Relaxed structures: CaSi

Films of CaSi were cut with (001) or (100) faces. Each has the bulk's composition, and bare surfaces. The in-plane lattice was held at the bulk's, and all atoms relaxed.

The (001) surface of CaSi (Cmcm), 13.5 Å film, relaxed in PBEsol (VASP):
14
Lattice="4.4809 0 0 -2.2404 5.3271 0 0 0 24.6077" pbc="T T F"
Ca 2.24 3.911 6.272
Si 2.24 0.67 6.418
Ca 0 1.501 8.311
Si 0 4.65 8.37
Ca 2.24 3.834 10.312
Si 2.24 0.692 10.355
Ca 0 1.453 12.304
Si 0 4.573 12.304
Si 2.24 0.692 14.253
Ca 2.24 3.834 14.296
Si 0 4.65 16.238
Ca 0 1.501 16.297
Si 2.24 0.67 18.19
Ca 2.24 3.911 18.336

The (100) surface of CaSi (Cmcm), 13.5 Å film, relaxed in PBEsol (VASP):
24
Lattice="3.8666 0 0 0 10.6541 0 0 0 24.2129" pbc="T T F"
Ca 0.967 3.731 6.454
Ca 2.9 6.923 6.454
Si 0.967 0.68 6.65
Si 2.9 9.974 6.65
Si 2.9 4.585 8.637
Si 0.967 6.069 8.637
Ca 2.9 1.51 8.814
Ca 0.967 9.145 8.814
Ca 0.967 3.848 10.918
Ca 2.9 6.806 10.918
Si 0.967 0.736 11.037
Si 2.9 9.918 11.037
Si 2.9 4.591 13.176
Si 0.967 6.063 13.176
Ca 2.9 1.479 13.295
Ca 0.967 9.175 13.295
Ca 0.967 3.817 15.399
Ca 2.9 6.837 15.399
Si 0.967 0.742 15.576
Si 2.9 9.912 15.576
Si 2.9 4.647 17.562
Si 0.967 6.007 17.562
Ca 2.9 1.596 17.759
Ca 0.967 9.058 17.759
